Relaxed structures: MgSiN2

In MgSiN2, one Mg atom in 8 was replaced by Na, Mn or Sb. All runs used one cell of 32 atoms, in which the atoms and the lattice relaxed.

MgSiN2 (Pna21), relaxed in HSE03:
{"group": "Pna2_1", "cell": {"a": 5.269, "b": 6.449, "c": 4.982}, "sites": [["Mg", "4a", 0.0847, 0.3772, 0.0008], ["N", "4a", 0.0483, 0.9047, 0.3598], ["N", "4a", 0.1096, 0.3443, 0.4236], ["Si", "4a", 0.07, 0.8745, 0.0128]]}

Na substituting for Mg in MgSiN2 (Pna21), 1 in 8, spin-polarized, relaxed in r2SCAN:
32
Lattice="-5.3008 0.0002 -5.029 5.2823 0.0117 -5.0094 -0.0164 -6.4847 -5.0114" pbc="T T T"
N 0.541 -5.474 -12.683
Si -0.408 -4.027 -12.481
N -2.806 -5.857 -10.795
N 2.425 -5.861 -10.71
N -0.298 -3.812 -10.746
Mg 0.438 -5.678 -10.066
Mg -2.26 -4.043 -10.03
Mg 3.098 -4.015 -10.02
Si 0.384 -2.422 -9.957
N -2.38 -0.616 -8.258
N 0.247 -2.6 -8.243
N 0.581 -5.448 -7.924
N -2.087 -4.254 -7.925
N 3.217 -4.228 -7.917
Si 2.277 -5.661 -7.461
Si -0.385 -4.034 -7.464
Mg -3.103 -2.443 -7.527
Mg 2.18 -2.426 -7.514
Si -3.012 -5.665 -7.429
Mg -0.479 -0.803 -7.438
N -0.332 -3.752 -5.777
N 4.599 -1.201 -5.515
N -3.233 -2.208 -5.411
N 2.022 -2.231 -5.406
N -0.576 -0.986 -5.328
Na 0.364 -5.73 -4.99
Si 0.341 -2.429 -4.955
Si -2.282 -0.781 -4.958
Si 2.979 -0.845 -4.953
N 0.267 -2.648 -3.221
N -2.424 -0.602 -3.222
Mg -0.447 -0.788 -2.581

Na substituting for Mg in MgSiN2 (Pna21), 1 in 8, spin-polarized, relaxed in PBEsol:
32
Lattice="-5.2986 0.0035 -5.0227 5.2946 0.0088 -5.0185 -0.0053 -6.5089 -5.0126" pbc="T T T"
N 0.565 -5.502 -12.711
Si -0.384 -4.049 -12.47
N -2.782 -5.873 -10.789
N 2.434 -5.885 -10.719
N -0.267 -3.855 -10.735
Mg 0.449 -5.704 -10.067
Mg -2.23 -4.047 -10.037
Mg 3.095 -4.028 -10.027
Si 0.377 -2.428 -9.975
N -2.382 -0.619 -8.253
N 0.26 -2.612 -8.247
N 0.59 -5.473 -7.909
N -2.078 -4.268 -7.925
N 3.231 -4.247 -7.922
Si 2.298 -5.686 -7.467
Si -0.374 -4.045 -7.477
Mg -3.092 -2.449 -7.524
Mg 2.198 -2.436 -7.521
Mg -0.463 -0.808 -7.467
Si -3.001 -5.69 -7.435
N -0.337 -3.756 -5.78
N 4.627 -1.168 -5.5
N -3.234 -2.215 -5.412
N 2.036 -2.242 -5.41
N -0.572 -0.998 -5.347
Na 0.384 -5.733 -4.999
Si -2.279 -0.792 -4.958
Si 3.007 -0.848 -4.963
Si 0.356 -2.432 -4.949
N 0.269 -2.657 -3.214
N -2.41 -0.607 -3.218
Mg -0.439 -0.795 -2.54

Na substituting for Mg in MgSiN2 (Pna21), 1 in 8, spin-polarized, relaxed in HSE03:
32
Lattice="-5.3025 -0.0023 -5.0367 5.2795 0.0096 -5.0124 -0.0188 -6.472 -5.0198" pbc="T T T"
N 0.534 -5.473 -12.703
Si -0.408 -4.032 -12.494
N -2.811 -5.851 -10.815
N -0.322 -3.777 -10.755
N 2.429 -5.849 -10.723
Mg 0.433 -5.653 -10.099
Mg -2.27 -4.041 -10.036
Mg 3.104 -4.013 -10.022
Si 0.397 -2.435 -9.952
N -2.378 -0.62 -8.27
N 0.244 -2.588 -8.246
N 0.581 -5.436 -7.943
N -2.089 -4.249 -7.935
N 3.217 -4.22 -7.925
Si 2.276 -5.646 -7.472
Si -0.391 -4.029 -7.475
Mg -3.106 -2.444 -7.529
Mg 2.18 -2.426 -7.519
Si -3.027 -5.656 -7.443
Mg -0.482 -0.795 -7.429
N -0.333 -3.748 -5.788
N 4.581 -1.23 -5.542
N -3.233 -2.206 -5.415
N 2.018 -2.23 -5.415
N -0.576 -0.984 -5.322
Na 0.365 -5.72 -4.991
Si 0.338 -2.43 -4.96
Si -2.283 -0.778 -4.959
Si 2.947 -0.843 -4.952
N 0.273 -2.649 -3.227
N -2.424 -0.603 -3.226
Mg -0.446 -0.783 -2.628

Na substituting for Mg in MgSiN2 (Pna21), 1 in 8, spin-polarized, relaxed in HSE06:
32
Lattice="-5.3006 -0.0026 -5.0353 5.2771 0.009 -5.0105 -0.0189 -6.4699 -5.0187" pbc="T T T"
N 0.533 -5.473 -12.702
Si -0.407 -4.033 -12.489
N -2.811 -5.85 -10.812
N 2.427 -5.847 -10.719
N -0.324 -3.774 -10.75
Mg 0.432 -5.649 -10.098
Mg -2.269 -4.041 -10.033
Mg 3.102 -4.012 -10.019
Si 0.398 -2.438 -9.948
N -2.377 -0.62 -8.268
N 0.244 -2.587 -8.243
N 0.581 -5.434 -7.941
N -2.089 -4.248 -7.933
N 3.215 -4.219 -7.923
Si 2.275 -5.644 -7.47
Si -0.391 -4.028 -7.473
Mg -3.104 -2.445 -7.527
Mg 2.18 -2.426 -7.516
Si -3.028 -5.654 -7.442
Mg -0.481 -0.795 -7.425
N -0.332 -3.747 -5.787
N 4.578 -1.232 -5.543
N -3.231 -2.205 -5.412
N 2.017 -2.229 -5.414
N -0.575 -0.984 -5.319
Na 0.364 -5.718 -4.99
Si 0.338 -2.43 -4.958
Si -2.282 -0.778 -4.957
Si 2.943 -0.842 -4.949
N 0.273 -2.649 -3.226
N -2.423 -0.603 -3.224
Mg -0.445 -0.782 -2.633

Mn substituting for Mg in MgSiN2 (Pna21), 1 in 8, spin-polarized, relaxed in r2SCAN:
32
Lattice="-5.272 0.0003 -4.9981 5.2704 0.0012 -4.9965 -0.0014 -6.4567 -4.9963" pbc="T T T"
N 0.575 -5.448 -12.836
Si -0.376 -4.029 -12.419
N -2.889 -5.848 -10.707
N 2.384 -5.842 -10.693
N -0.266 -3.84 -10.69
Mg 0.443 -5.662 -10.006
Mg -2.206 -4.023 -9.99
Mg 3.091 -4.03 -9.983
Si 0.37 -2.423 -9.928
N 0.255 -2.608 -8.198
N -2.38 -0.616 -8.199
N 0.581 -5.443 -7.902
N -2.059 -4.235 -7.881
N 3.211 -4.23 -7.874
Mg -3.081 -2.437 -7.489
Mg 2.189 -2.431 -7.489
Mg -0.449 -0.794 -7.489
Si -2.998 -5.647 -7.425
Si 2.264 -5.645 -7.441
Si -0.367 -4.037 -7.443
N -0.254 -3.828 -5.712
N -3.211 -2.231 -5.379
N 2.056 -2.22 -5.379
N -0.581 -1.005 -5.378
N 4.686 -1.024 -5.39
Mn 0.424 -5.663 -4.962
Si 0.37 -2.412 -4.93
Si -2.271 -0.815 -4.931
Si 3.004 -0.81 -4.932
N 0.254 -2.614 -3.199
N -2.378 -0.613 -3.2
Mg -0.438 -0.782 -2.494

Mn substituting for Mg in MgSiN2 (Pna21), 1 in 8, spin-polarized, relaxed in PBEsol:
32
Lattice="-5.2731 0.0004 -5.0039 5.2721 0.0019 -5.0029 -0.0014 -6.4633 -5.0019" pbc="T T T"
N 0.575 -5.45 -12.872
Si -0.378 -4.03 -12.439
N -2.912 -5.856 -10.714
N 2.378 -5.845 -10.708
N -0.271 -3.843 -10.704
Mg 0.436 -5.668 -10.019
Mg -2.216 -4.029 -9.999
Mg 3.097 -4.041 -9.992
Si 0.373 -2.423 -9.938
N 0.257 -2.609 -8.204
N -2.384 -0.619 -8.206
N 0.579 -5.45 -7.924
N -2.059 -4.236 -7.891
N 3.206 -4.233 -7.882
Si -0.365 -4.045 -7.451
Mg -3.079 -2.441 -7.495
Mg 2.194 -2.432 -7.495
Mg -0.445 -0.791 -7.508
Si -2.998 -5.653 -7.438
Si 2.258 -5.651 -7.45
N -0.239 -3.851 -5.712
N -3.207 -2.243 -5.385
N 2.063 -2.221 -5.387
N -0.582 -1.007 -5.398
N 4.701 -1.005 -5.385
Mn 0.429 -5.666 -4.957
Si 0.373 -2.413 -4.939
Si -2.275 -0.819 -4.938
Si 3.008 -0.805 -4.937
N 0.252 -2.608 -3.202
N -2.374 -0.617 -3.202
Mg -0.432 -0.776 -2.485

Mn substituting for Mg in MgSiN2 (Pna21), 1 in 8, spin-polarized, relaxed in HSE03:
32
Lattice="-5.2704 0.0004 -4.9958 5.269 0.0009 -4.9943 -0.001 -6.4554 -4.9942" pbc="T T T"
N 0.576 -5.449 -12.827
Si -0.374 -4.031 -12.414
N -2.879 -5.845 -10.704
N 2.386 -5.841 -10.688
N -0.263 -3.84 -10.686
Mg 0.444 -5.661 -9.999
Mg -2.2 -4.021 -9.985
Mg 3.087 -4.025 -9.979
Si 0.369 -2.421 -9.925
N 0.254 -2.607 -8.196
N -2.38 -0.616 -8.197
N 0.582 -5.442 -7.893
N -2.058 -4.235 -7.878
N 3.212 -4.229 -7.872
Mg -3.08 -2.437 -7.486
Mg 2.188 -2.431 -7.486
Mg -0.45 -0.795 -7.48
Si -2.997 -5.646 -7.421
Si 2.266 -5.644 -7.438
Si -0.367 -4.036 -7.44
N -0.259 -3.824 -5.711
N -3.212 -2.226 -5.377
N 2.053 -2.22 -5.377
N -0.58 -1.004 -5.372
N 4.681 -1.028 -5.39
Mn 0.426 -5.663 -4.964
Si 0.369 -2.412 -4.929
Si -2.269 -0.813 -4.929
Si 3.002 -0.812 -4.931
N 0.255 -2.615 -3.199
N -2.38 -0.612 -3.2
Mg -0.44 -0.785 -2.496

Mn substituting for Mg in MgSiN2 (Pna21), 1 in 8, spin-polarized, relaxed in HSE06:
32
Lattice="-5.2684 0.0004 -4.9935 5.2669 0.0009 -4.992 -0.001 -6.4537 -4.9919" pbc="T T T"
N 0.575 -5.448 -12.821
Si -0.374 -4.03 -12.408
N -2.878 -5.843 -10.699
N 2.385 -5.84 -10.683
N -0.262 -3.839 -10.681
Mg 0.444 -5.659 -9.995
Mg -2.199 -4.02 -9.98
Mg 3.085 -4.024 -9.975
Si 0.369 -2.421 -9.921
N 0.254 -2.607 -8.192
N -2.379 -0.616 -8.193
N 0.582 -5.44 -7.89
N -2.057 -4.234 -7.874
N 3.211 -4.228 -7.868
Mg -3.079 -2.436 -7.483
Mg 2.187 -2.43 -7.482
Mg -0.449 -0.795 -7.477
Si -2.996 -5.644 -7.418
Si 2.265 -5.642 -7.434
Si -0.367 -4.035 -7.436
N -0.259 -3.823 -5.708
N -3.211 -2.225 -5.374
N 2.053 -2.22 -5.374
N -0.579 -1.004 -5.369
N 4.679 -1.028 -5.387
Mn 0.426 -5.662 -4.962
Si 0.368 -2.411 -4.926
Si -2.268 -0.813 -4.927
Si 3.001 -0.812 -4.929
N 0.255 -2.615 -3.197
N -2.379 -0.612 -3.198
Mg -0.44 -0.784 -2.495

Sb substituting for Mg in MgSiN2 (Pna21), 1 in 8, spin-polarized, relaxed in r2SCAN:
32
Lattice="-5.2928 0.0052 -5.0613 5.309 0.0013 -5.0779 0.0107 -6.541 -5.0654" pbc="T T T"
N 0.571 -5.554 -12.818
Si -0.375 -4.074 -12.539
N -2.53 -5.931 -10.993
N 2.433 -5.939 -10.85
N -0.218 -3.886 -10.82
Mg 0.472 -5.718 -10.153
Mg -2.181 -4.088 -10.142
Mg 3.113 -4.063 -10.128
Si 0.397 -2.455 -10.095
N 0.251 -2.601 -8.359
N 0.625 -5.482 -7.968
N -2.066 -4.31 -8.011
N 3.245 -4.241 -8.009
Si 2.356 -5.71 -7.578
Si -0.361 -4.047 -7.598
Mg -3.075 -2.476 -7.593
Mg 2.193 -2.445 -7.605
Si -2.984 -5.73 -7.495
Mg -0.513 -0.834 -7.425
N -0.331 -3.69 -5.901
N 4.641 -1.183 -5.607
N 2.063 -2.274 -5.47
N -3.22 -2.21 -5.464
N -0.522 -1.009 -5.304
Si 0.396 -2.436 -4.979
Si 3.002 -0.858 -5.035
Si -2.248 -0.801 -4.994
Sb 0.226 -5.736 -4.911
N 0.295 -2.727 -3.251
N -2.419 -0.599 -3.257
N 2.91 -0.637 -3.306
Mg -0.426 -0.816 -2.643

Sb substituting for Mg in MgSiN2 (Pna21), 1 in 8, spin-polarized, relaxed in PBEsol:
32
Lattice="-5.2936 0.0015 -5.0649 5.3084 0.0031 -5.0802 0.0065 -6.5591 -5.0696" pbc="T T T"
N 0.568 -5.569 -12.842
Si -0.379 -4.089 -12.552
N -2.557 -5.936 -10.988
N 2.428 -5.951 -10.855
N -0.217 -3.909 -10.826
Mg 0.465 -5.739 -10.152
Mg -2.186 -4.091 -10.144
Mg 3.109 -4.075 -10.134
Si 0.397 -2.468 -10.104
N 0.252 -2.611 -8.363
N 0.616 -5.504 -7.973
N -2.07 -4.32 -8.016
N 3.237 -4.252 -8.017
Si 2.349 -5.723 -7.584
Si -0.362 -4.062 -7.603
Mg -3.074 -2.484 -7.597
Mg 2.196 -2.451 -7.603
Si -2.988 -5.746 -7.504
Mg -0.502 -0.839 -7.439
N -0.326 -3.707 -5.9
N 4.638 -1.197 -5.617
N 2.062 -2.275 -5.471
N -3.218 -2.222 -5.471
N -0.529 -1.009 -5.319
Si 0.393 -2.439 -4.982
Si 3.006 -0.855 -5.036
Si -2.258 -0.804 -4.997
Sb 0.227 -5.758 -4.929
N 0.289 -2.727 -3.25
N -2.419 -0.606 -3.256
N 2.911 -0.637 -3.3
Mg -0.425 -0.82 -2.635

Sb substituting for Mg in MgSiN2 (Pna21), 1 in 8, spin-polarized, relaxed in HSE03:
32
Lattice="-5.2869 0.0075 -5.0561 5.3027 0.0024 -5.0723 0.0112 -6.5348 -5.0577" pbc="T T T"
N 0.571 -5.55 -12.817
Si -0.373 -4.071 -12.528
N -2.533 -5.919 -10.975
N 2.431 -5.931 -10.837
N -0.212 -3.882 -10.811
Mg 0.473 -5.71 -10.134
Mg -2.174 -4.077 -10.13
Mg 3.109 -4.054 -10.116
Si 0.398 -2.451 -10.084
N 0.252 -2.6 -8.351
N 0.624 -5.477 -7.951
N -2.064 -4.306 -8.002
N 3.241 -4.238 -7.999
Si 2.353 -5.703 -7.566
Si -0.361 -4.042 -7.587
Mg -3.072 -2.472 -7.584
Mg 2.19 -2.442 -7.593
Si -2.981 -5.724 -7.487
Mg -0.512 -0.835 -7.414
N -0.334 -3.681 -5.896
N 4.64 -1.176 -5.591
N 2.06 -2.269 -5.462
N -3.215 -2.205 -5.458
N -0.522 -1.003 -5.297
Si 0.393 -2.431 -4.975
Si 2.998 -0.854 -5.028
Si -2.247 -0.796 -4.988
Sb 0.225 -5.733 -4.909
N -2.417 -0.6 -3.253
N 2.907 -0.634 -3.3
N 0.293 -2.726 -3.249
Mg -0.426 -0.817 -2.637

Sb substituting for Mg in MgSiN2 (Pna21), 1 in 8, spin-polarized, relaxed in HSE06:
32
Lattice="-5.2842 0.008 -5.0536 5.3005 0.0024 -5.0703 0.0117 -6.5324 -5.0551" pbc="T T T"
N 0.57 -5.548 -12.812
Si -0.373 -4.069 -12.522
N -2.527 -5.917 -10.971
N 2.431 -5.928 -10.832
N -0.211 -3.879 -10.806
Mg 0.472 -5.708 -10.129
Mg -2.172 -4.076 -10.125
Mg 3.107 -4.051 -10.112
Si 0.399 -2.448 -10.079
N 0.251 -2.598 -8.347
N -2.063 -4.304 -7.998
N 3.24 -4.236 -7.996
N 0.624 -5.475 -7.947
Si 2.353 -5.701 -7.563
Si -0.361 -4.04 -7.584
Mg -3.069 -2.471 -7.581
Mg 2.189 -2.441 -7.591
Si -2.98 -5.722 -7.483
Mg -0.512 -0.834 -7.409
N -0.334 -3.679 -5.893
N 4.639 -1.173 -5.588
N 2.06 -2.268 -5.461
N -3.213 -2.203 -5.456
N -0.52 -1.003 -5.293
Si 0.394 -2.431 -4.973
Si 2.997 -0.854 -5.027
Si -2.244 -0.796 -4.986
Sb 0.225 -5.731 -4.906
N -2.416 -0.599 -3.251
N 2.905 -0.634 -3.299
N 0.294 -2.726 -3.247
Mg -0.425 -0.817 -2.637
